Relaxed structures: FeCo2NiB4

In FeCo2NiB4, one B atom in 16 (site 3 of 4) was replaced by C, Al or Ga. All runs used one cell of 32 atoms, in which the atoms and the lattice relaxed.

FeCo2NiB4 (Pm), relaxed in r2SCAN+rVV10:
{"group": "Pm", "cell": {"a": 3.893, "b": 3.047, "c": 5.119, "beta": 90.72}, "sites": [["B", "1a", 0.1272, 0, 0.4614], ["B", "1a", 0.374, 0, 0.9712], ["B", "1b", 0.6198, 0.5, 0.0389], ["B", "1b", 0.8735, 0.5, 0.5257], ["Co", "1a", 0.6275, 0, 0.3223], ["Co", "1b", 0.3719, 0.5, 0.6756], ["Fe", "1b", 0.1306, 0.5, 0.1805], ["Ni", "1a", 0.8755, 0, 0.8244]]}

C substituting for B (site 3 of 4) in FeCo2NiB4 (Pm), 1 in 16, relaxed in r2SCAN:
32
Lattice="-3.8364 0 -5.1894 3.922 0 -5.2542 -3.8792 -6.0241 0.0324" pbc="T T T"
Fe -3.315 -4.52 -9.473
Co -1.377 -3.01 -8.75
B 0.559 0 -8.057
B -3.314 -3.015 -8.005
B -4.298 -4.519 -7.663
B -0.419 -1.505 -7.696
Co -2.368 -4.526 -6.904
Co -2.364 -1.502 -6.889
Co 1.511 -1.498 -6.937
Ni -4.305 -3.012 -6.117
Ni -0.426 -3.012 -6.149
Ni -0.398 0 -6.139
B -2.383 -3.024 -5.351
B 1.496 -3 -5.383
B -2.38 0 -5.352
C 1.519 0 -5.324
B -5.323 -4.514 -4.974
B -1.447 -4.542 -5.016
B -1.444 -1.51 -5.007
B 2.432 -1.482 -5.048
Fe -3.358 -1.504 -4.251
Fe 0.525 -1.481 -4.282
Fe -3.354 -4.543 -4.249
Co -1.42 -3.014 -3.529
Co -1.425 0 -3.53
Co 2.447 0 -3.548
B -3.357 -3.009 -2.783
B 0.499 0 -2.784
B -0.463 -1.509 -2.481
B -4.342 -4.515 -2.448
Co -2.407 -4.522 -1.668
Ni -0.48 0 -0.921

C substituting for B (site 3 of 4) in FeCo2NiB4 (Pm), 1 in 16, relaxed in PBEsol:
32
Lattice="-3.8457 0 -5.1514 3.9148 0 -5.2034 -3.8802 -6.0347 0.026" pbc="T T T"
Fe -3.327 -4.528 -9.403
Co -1.389 -3.02 -8.675
B 0.545 0 -7.99
B -3.325 -3.02 -7.942
B -4.316 -4.527 -7.603
B -0.436 -1.508 -7.629
Co 1.495 -1.492 -6.861
Co -2.385 -4.542 -6.835
Co -2.38 -1.506 -6.834
Ni -4.321 -3.016 -6.069
Ni -0.441 -3.019 -6.095
Ni -0.415 0 -6.086
B -2.396 -3.026 -5.309
B 1.484 -3.009 -5.335
B -2.394 0 -5.313
C 1.5 0 -5.281
B -1.444 -4.543 -4.972
B -1.445 -1.51 -4.967
B 2.436 -1.492 -4.998
B -5.326 -4.524 -4.941
Fe 0.529 -1.48 -4.26
Fe -3.351 -4.555 -4.234
Fe -3.361 -1.507 -4.226
Co -1.424 -3.015 -3.498
Co -1.43 0 -3.499
Co 2.441 0 -3.521
B -3.36 -3.014 -2.765
B 0.499 0 -2.76
B -0.469 -1.51 -2.461
B -4.349 -4.524 -2.435
Co -2.415 -4.529 -1.657
Ni -0.489 0 -0.909

C substituting for B (site 3 of 4) in FeCo2NiB4 (Pm), 1 in 16, relaxed in r2SCAN+rVV10:
32
Lattice="-3.8318 0 -5.1719 3.9152 0 -5.235 -3.8735 -6.0189 0.0315" pbc="T T T"
Fe -3.312 -4.516 -9.442
Co -1.376 -3.008 -8.719
B -3.309 -3.012 -7.978
B 0.558 0 -8.029
B -0.422 -1.503 -7.668
B -4.295 -4.515 -7.636
Co -2.367 -4.524 -6.879
Co -2.363 -1.501 -6.866
Co 1.507 -1.495 -6.91
Ni -4.301 -3.01 -6.095
Ni -0.427 -3.009 -6.127
Ni -0.4 0 -6.117
B 1.491 -2.998 -5.365
B -2.382 -3.021 -5.333
B -2.38 0 -5.334
C 1.512 0 -5.309
B -5.314 -4.511 -4.958
B -1.443 -4.536 -4.997
B -1.441 -1.508 -4.989
B 2.431 -1.483 -5.029
Fe 0.525 -1.48 -4.268
Fe -3.348 -4.539 -4.237
Fe -3.353 -1.503 -4.238
Co -1.418 -3.011 -3.515
Co -1.423 0 -3.517
Co 2.442 0 -3.537
B -3.351 -3.007 -2.775
B 0.5 0 -2.774
B -0.464 -1.508 -2.471
B -4.338 -4.511 -2.439
Co -2.405 -4.518 -1.663
Ni -0.481 0 -0.917

C substituting for B (site 3 of 4) in FeCo2NiB4 (Pm), 1 in 16, relaxed in HSE06:
32
Lattice="-3.7853 0 -5.1276 3.9142 0 -5.2245 -3.8497 -6.0297 0.0484" pbc="T T T"
Fe -3.249 -4.528 -9.354
Co -1.321 -3.009 -8.676
B 0.605 0 -7.995
B -3.241 -3.016 -7.929
B -4.24 -4.521 -7.581
B -0.39 -1.509 -7.63
Co 1.527 -1.502 -6.895
Co -2.323 -4.528 -6.847
Co -2.318 -1.502 -6.826
Ni -0.394 -3.016 -6.096
Ni -0.356 0 -6.087
Ni -4.243 -3.014 -6.048
B -2.348 -3.03 -5.293
B 1.502 -3 -5.341
B -2.346 0 -5.294
C 1.534 0 -5.276
B -1.429 -4.553 -4.965
B -1.423 -1.513 -4.951
B 2.421 -1.477 -5.013
B -5.272 -4.517 -4.902
Fe -3.316 -4.552 -4.177
Fe -3.313 -1.502 -4.178
Fe 0.533 -1.478 -4.225
Co -1.386 -3.02 -3.5
Co -1.39 0 -3.499
Co 2.451 0 -3.527
B -3.305 -3.013 -2.753
B 0.516 0 -2.76
B -0.455 -1.512 -2.463
B -4.305 -4.517 -2.414
Co -2.382 -4.527 -1.65
Ni -0.478 0 -0.909

Al substituting for B (site 3 of 4) in FeCo2NiB4 (Pm), 1 in 16, relaxed in r2SCAN:
32
Lattice="-3.9005 0 -5.1175 3.976 0 -5.1737 -3.9382 -6.242 0.0281" pbc="T T T"
Fe -3.346 -4.681 -9.329
Co -1.399 -3.122 -8.629
B -3.401 -3.117 -7.887
B 0.599 0 -7.858
B -4.382 -4.675 -7.566
B -0.444 -1.567 -7.594
Co 1.537 -1.691 -6.877
Co -2.401 -4.551 -6.849
Co -2.439 -1.594 -6.799
Ni -0.636 0 -6.101
Ni -4.375 -3.147 -6.013
Ni -0.437 -3.095 -6.041
Al 1.42 0 -5.423
B -2.418 -3.093 -5.279
B 1.52 -3.149 -5.307
B -2.463 0 -5.233
B -5.415 -4.681 -4.897
B -1.4 -4.568 -4.898
B 2.538 -1.674 -4.926
B -1.477 -1.561 -4.925
Fe 0.527 -1.655 -4.169
Fe -3.384 -1.561 -4.183
Fe -3.412 -4.587 -4.141
Co -1.437 -3.12 -3.484
Co -1.428 0 -3.464
Co 2.539 0 -3.438
B 0.553 0 -2.847
B -3.438 -3.125 -2.742
B -4.41 -4.677 -2.392
B -0.471 -1.565 -2.42
Co -2.477 -4.648 -1.653
Ni -0.396 0 -0.959

Al substituting for B (site 3 of 4) in FeCo2NiB4 (Pm), 1 in 16, relaxed in PBEsol:
32
Lattice="-3.9058 0 -5.0882 3.9719 0 -5.1368 -3.9389 -6.247 0.0243" pbc="T T T"
Fe -3.351 -4.684 -9.279
Co -1.405 -3.122 -8.572
B -3.405 -3.119 -7.842
B 0.594 0 -7.811
B -4.393 -4.678 -7.52
B -0.455 -1.569 -7.544
Co -2.41 -4.551 -6.81
Co 1.529 -1.696 -6.834
Co -2.448 -1.594 -6.756
Ni -0.649 0 -6.061
Ni -4.385 -3.15 -5.977
Ni -0.446 -3.097 -6.001
Al 1.408 0 -5.39
B 1.513 -3.149 -5.273
B -2.426 -3.098 -5.249
B -2.472 0 -5.201
B -5.412 -4.682 -4.867
B -1.398 -4.577 -4.87
B 2.541 -1.67 -4.894
B -1.473 -1.565 -4.891
Fe -3.384 -1.563 -4.167
Fe -3.415 -4.588 -4.122
Fe 0.524 -1.659 -4.146
Co -1.438 -3.125 -3.46
Co -1.429 0 -3.438
Co 2.54 0 -3.414
B 0.554 0 -2.826
B -3.438 -3.128 -2.729
B -4.417 -4.68 -2.376
B -0.479 -1.567 -2.4
Co -2.481 -4.653 -1.644
Ni -0.4 0 -0.945

Al substituting for B (site 3 of 4) in FeCo2NiB4 (Pm), 1 in 16, relaxed in r2SCAN+rVV10:
32
Lattice="-3.8977 0 -5.0989 3.9698 0 -5.1524 -3.9338 -6.2379 0.0268" pbc="T T T"
Fe -3.343 -4.679 -9.295
Co -1.399 -3.12 -8.595
B -3.398 -3.114 -7.859
B 0.597 0 -7.828
B -0.448 -1.567 -7.563
B -4.382 -4.671 -7.536
Co 1.532 -1.691 -6.851
Co -2.402 -4.547 -6.824
Co -2.439 -1.591 -6.774
Ni -0.638 0 -6.074
Ni -4.373 -3.144 -5.99
Ni -0.44 -3.094 -6.017
Al 1.416 0 -5.404
B -2.419 -3.092 -5.259
B 1.515 -3.146 -5.286
B -2.464 0 -5.215
B -5.407 -4.677 -4.879
B -1.398 -4.568 -4.88
B 2.536 -1.67 -4.906
B -1.474 -1.561 -4.905
Fe 0.526 -1.653 -4.156
Fe -3.379 -1.559 -4.169
Fe -3.408 -4.585 -4.129
Co -1.435 -3.118 -3.47
Co -1.427 0 -3.45
Co 2.536 0 -3.426
B 0.553 0 -2.836
B -3.434 -3.124 -2.733
B -4.408 -4.674 -2.382
B -0.474 -1.564 -2.409
Co -2.475 -4.647 -1.648
Ni -0.398 0 -0.952

Al substituting for B (site 3 of 4) in FeCo2NiB4 (Pm), 1 in 16, relaxed in HSE06:
32
Lattice="-3.8725 0 -5.0542 3.9509 0 -5.1124 -3.9117 -6.2617 0.0291" pbc="T T T"
Fe -3.312 -4.699 -9.197
Co -1.377 -3.136 -8.531
B -3.364 -3.126 -7.791
B 0.601 0 -7.788
B -4.362 -4.689 -7.48
B -0.45 -1.572 -7.509
Co -2.392 -4.576 -6.765
Co 1.52 -1.686 -6.794
Co -2.426 -1.599 -6.717
Ni -0.432 -3.107 -5.96
Ni -0.629 0 -6.025
Ni -4.344 -3.154 -5.93
Al 1.408 0 -5.37
B 1.503 -3.16 -5.236
B -2.408 -3.102 -5.207
B -2.45 0 -5.169
B 2.513 -1.679 -4.854
B -1.473 -1.568 -4.862
B -5.384 -4.694 -4.833
B -1.399 -4.582 -4.825
Fe -3.368 -4.612 -4.077
Fe -3.351 -1.563 -4.114
Fe 0.544 -1.65 -4.106
Co -1.416 -3.125 -3.447
Co -1.407 0 -3.444
Co 2.525 0 -3.422
B 0.564 0 -2.811
B -3.403 -3.136 -2.708
B -4.386 -4.692 -2.368
B -0.474 -1.57 -2.397
Co -2.465 -4.663 -1.633
Ni -0.392 0 -0.944

Ga substituting for B (site 3 of 4) in FeCo2NiB4 (Pm), 1 in 16, relaxed in r2SCAN:
32
Lattice="-3.8882 0 -5.1574 3.9838 0 -5.2292 -3.936 -6.2188 0.0359" pbc="T T T"
Fe -3.333 -4.66 -9.413
Co -1.387 -3.106 -8.707
B -3.383 -3.107 -7.954
B 0.61 0 -7.96
B -0.425 -1.561 -7.666
B -4.361 -4.658 -7.63
Co 1.554 -1.683 -6.964
Co -2.382 -4.536 -6.928
Co -2.422 -1.594 -6.853
Ni -0.623 0 -6.168
Ni -4.355 -3.143 -6.065
Ni -0.419 -3.076 -6.101
Ga 1.446 0 -5.462
B 1.53 -3.131 -5.36
B -2.406 -3.088 -5.325
B -2.444 0 -5.279
B 2.551 -1.68 -4.981
B -1.467 -1.556 -4.966
B -5.403 -4.663 -4.93
B -1.385 -4.539 -4.945
Fe -3.381 -1.559 -4.22
Fe 0.515 -1.642 -4.184
Fe -3.421 -4.577 -4.148
Co -1.434 -3.113 -3.514
Co -1.427 0 -3.496
Co 2.545 0 -3.447
B 0.55 0 -2.852
B -3.43 -3.111 -2.761
B -4.405 -4.658 -2.4
B -0.469 -1.561 -2.436
Co -2.47 -4.625 -1.66
Ni -0.372 0 -0.979

Ga substituting for B (site 3 of 4) in FeCo2NiB4 (Pm), 1 in 16, relaxed in PBEsol:
32
Lattice="-3.896 0 -5.1223 3.9793 0 -5.1842 -3.9377 -6.2259 0.031" pbc="T T T"
Fe -3.341 -4.665 -9.353
Co -1.395 -3.109 -8.639
B -3.391 -3.111 -7.898
B 0.603 0 -7.899
B -4.377 -4.663 -7.576
B -0.439 -1.563 -7.607
Co -2.396 -4.538 -6.878
Co 1.542 -1.688 -6.909
Co -2.434 -1.594 -6.801
Ni -0.432 -3.08 -6.052
Ni -0.636 0 -6.114
Ni -4.369 -3.146 -6.021
Ga 1.436 0 -5.422
B -2.417 -3.093 -5.287
B 1.52 -3.132 -5.318
B -2.455 0 -5.241
B -5.404 -4.666 -4.896
B -1.385 -4.549 -4.911
B 2.553 -1.677 -4.942
B -1.466 -1.56 -4.927
Fe -3.383 -1.561 -4.199
Fe 0.514 -1.647 -4.16
Fe -3.424 -4.579 -4.129
Co -1.436 -3.117 -3.486
Co -1.429 0 -3.466
Co 2.546 0 -3.418
B 0.55 0 -2.828
B -3.432 -3.115 -2.745
B -4.414 -4.662 -2.384
B -0.476 -1.564 -2.415
Co -2.475 -4.632 -1.648
Ni -0.378 0 -0.964

Ga substituting for B (site 3 of 4) in FeCo2NiB4 (Pm), 1 in 16, relaxed in r2SCAN+rVV10:
32
Lattice="-3.8862 0 -5.1371 3.9769 0 -5.205 -3.9316 -6.2149 0.034" pbc="T T T"
Fe -3.331 -4.657 -9.376
Co -1.388 -3.104 -8.67
B -3.381 -3.105 -7.922
B 0.607 0 -7.925
B -4.363 -4.655 -7.598
B -0.431 -1.56 -7.632
Co -2.384 -4.533 -6.9
Co 1.547 -1.682 -6.933
Co -2.423 -1.591 -6.825
Ni -0.423 -3.075 -6.073
Ni -0.625 0 -6.139
Ni -4.355 -3.14 -6.04
Ga 1.44 0 -5.441
B -2.408 -3.087 -5.303
B 1.524 -3.128 -5.337
B -2.445 0 -5.258
B 2.548 -1.676 -4.959
B -5.396 -4.659 -4.91
B -1.384 -4.539 -4.925
B -1.464 -1.556 -4.944
Fe -3.377 -1.558 -4.205
Fe 0.515 -1.641 -4.17
Fe -3.417 -4.574 -4.136
Co -1.433 -3.111 -3.499
Co -1.426 0 -3.482
Co 2.542 0 -3.434
B -3.426 -3.11 -2.751
B 0.55 0 -2.839
B -4.403 -4.655 -2.39
B -0.472 -1.56 -2.424
Co -2.469 -4.624 -1.654
Ni -0.374 0 -0.97

Ga substituting for B (site 3 of 4) in FeCo2NiB4 (Pm), 1 in 16, relaxed in HSE06:
32
Lattice="-3.8684 0 -5.0796 3.96 0 -5.1477 -3.9142 -6.2528 0.034" pbc="T T T"
Fe -3.308 -4.691 -9.253
Co -1.369 -3.128 -8.581
B 0.607 0 -7.857
B -3.355 -3.122 -7.835
B -0.438 -1.57 -7.555
B -4.352 -4.683 -7.521
Co 1.53 -1.689 -6.857
Co -2.385 -4.564 -6.823
Co -2.417 -1.602 -6.752
Ni -0.628 0 -6.058
Ni -4.336 -3.155 -5.962
Ni -0.422 -3.098 -5.996
Ga 1.434 0 -5.395
B 1.509 -3.151 -5.27
B -2.405 -3.102 -5.236
B -2.441 0 -5.195
B -5.385 -4.685 -4.853
B -1.389 -4.561 -4.855
B 2.525 -1.692 -4.889
B -1.47 -1.567 -4.887
Fe -3.381 -4.608 -4.08
Fe -3.354 -1.562 -4.14
Fe 0.533 -1.645 -4.114
Co -1.414 -3.125 -3.467
Co -1.407 0 -3.465
Co 2.537 0 -3.416
B 0.563 0 -2.813
B -3.4 -3.131 -2.722
B -4.387 -4.683 -2.374
B -0.473 -1.57 -2.408
Co -2.463 -4.65 -1.638
Ni -0.366 0 -0.962
